Relaxed structures: HfTiGe2

Superlattices of HfTiGe2 and HfTiSi2 were built with (010) interfaces. Each has n planes of Ge and then n of Si, and n was varied. Indices refer to the conventional cell of the ordered crystal (Amm2). Each stands free: its atoms and lattice relaxed, so the two kinds of layer share one in-plane lattice. The two pure crystals are given unstrained, in the same structure.

HfTiGe2 (Amm2), relaxed in optB86b-vdW (VASP):
{"group": "Amm2", "cell": {"a": 7.524, "b": 3.826, "c": 4.848}, "sites": [["Ge", "4c", 0.2379, 0, 0.5516], ["Hf", "2b", 0.5, 0, 0.0304], ["Ti", "2a", 0, 0, 0.0694]]}

HfTiSiGe (Pmmm), 1 + 1 superlattice, unstable to distortion according to a learned potential, relaxed in PBEsol (GPAW):
{"group": "Pmmm", "cell": {"a": 3.772, "b": 4.614, "c": 7.522}, "sites": [["Ge", "2s", 0.5, 0, 0.2373], ["Hf", "1c", 0, 0, 0.5], ["Hf", "1h", 0.5, 0.5, 0.5], ["Si", "2r", 0, 0.5, 0.2375], ["Ti", "1a", 0, 0, 0], ["Ti", "1f", 0.5, 0.5, 0]]}

HfTiSiGe (Pmmm), 1 + 1 superlattice, unstable to distortion according to a learned potential, relaxed in optB86b-vdW (VASP):
{"group": "Pmmm", "cell": {"a": 3.792, "b": 4.703, "c": 7.529}, "sites": [["Ge", "2s", 0.5, 0, 0.2374], ["Hf", "1c", 0, 0, 0.5], ["Hf", "1h", 0.5, 0.5, 0.5], ["Si", "2r", 0, 0.5, 0.2377], ["Ti", "1a", 0, 0, 0], ["Ti", "1f", 0.5, 0.5, 0]]}

HfTiSiGe (Pmmm), 1 + 1 superlattice, unstable to distortion according to a learned potential, relaxed in r2SCAN+rVV10 (VASP):
{"group": "Pmmm", "cell": {"a": 3.778, "b": 4.736, "c": 7.45}, "sites": [["Ge", "2s", 0.5, 0, 0.2383], ["Hf", "1c", 0, 0, 0.5], ["Hf", "1h", 0.5, 0.5, 0.5], ["Si", "2r", 0, 0.5, 0.2384], ["Ti", "1a", 0, 0, 0], ["Ti", "1f", 0.5, 0.5, 0]]}

HfTiSiGe (Pmmm), 1 + 1 superlattice, unstable to distortion according to a learned potential, relaxed in vdW-DF2 (SIESTA) (doubtful: it relaxed to a cell whose proportions differ from the given one's by over 8%):
{"group": "Pmmm", "cell": {"a": 3.873, "b": 5.057, "c": 7.565}, "sites": [["Ge", "2s", 0.5, 0, 0.2386], ["Hf", "1c", 0, 0, 0.5], ["Hf", "1h", 0.5, 0.5, 0.5], ["Si", "2r", 0, 0.5, 0.2391], ["Ti", "1a", 0, 0, 0], ["Ti", "1f", 0.5, 0.5, 0]]}

HfTiSiGe (Pmma), 2 + 2 superlattice, unstable to distortion according to a learned potential, relaxed in PBEsol (GPAW):
{"group": "Pmma", "cell": {"a": 4.574, "b": 7.535, "c": 7.572}, "sites": [["Ge", "4k", 0.25, 0.2365, 0.3735], ["Hf", "2f", 0.25, 0.5, 0.1222], ["Hf", "2f", 0.25, 0.5, 0.628], ["Si", "4k", 0.25, 0.2383, 0.877], ["Ti", "2e", 0.25, 0, 0.1199], ["Ti", "2e", 0.25, 0, 0.6306]]}

HfTiSiGe (Pmma), 2 + 2 superlattice, unstable to distortion according to a learned potential, relaxed in vdW-DF2 (SIESTA) (doubtful: it relaxed to a cell whose proportions differ from the given one's by over 8%):
{"group": "Pmma", "cell": {"a": 5.062, "b": 7.555, "c": 7.75}, "sites": [["Ge", "4k", 0.25, 0.2378, 0.3744], ["Hf", "2f", 0.25, 0.5, 0.1209], ["Hf", "2f", 0.25, 0.5, 0.6295], ["Si", "4k", 0.25, 0.2399, 0.8763], ["Ti", "2e", 0.25, 0, 0.1186], ["Ti", "2e", 0.25, 0, 0.6325]]}

HfTiSi2 (Cmmm), unstable to distortion according to a learned potential, relaxed in optB86b-vdW (VASP):
{"group": "Cmmm", "cell": {"a": 3.759, "b": 4.491, "c": 7.58}, "sites": [["Hf", "2c", 0, 0.5, 0.5], ["Si", "4k", 0, 0, 0.2374], ["Ti", "2b", 0, 0.5, 0]]}

HfTiSi2 (Cmmm), unstable to distortion according to a learned potential, relaxed in r2SCAN+rVV10 (VASP):
{"group": "Cmmm", "cell": {"a": 3.747, "b": 4.473, "c": 7.571}, "sites": [["Hf", "2c", 0, 0.5, 0.5], ["Si", "4k", 0, 0, 0.2382], ["Ti", "2b", 0, 0.5, 0]]}

HfTiSi2 (Cmmm), unstable to distortion according to a learned potential, relaxed in vdW-DF2 (SIESTA) (doubtful: it relaxed to a cell whose proportions differ from the given one's by over 8%):
{"group": "Cmmm", "cell": {"a": 3.827, "b": 4.867, "c": 7.549}, "sites": [["Hf", "2c", 0, 0.5, 0.5], ["Si", "4k", 0, 0, 0.2383], ["Ti", "2b", 0, 0.5, 0]]}
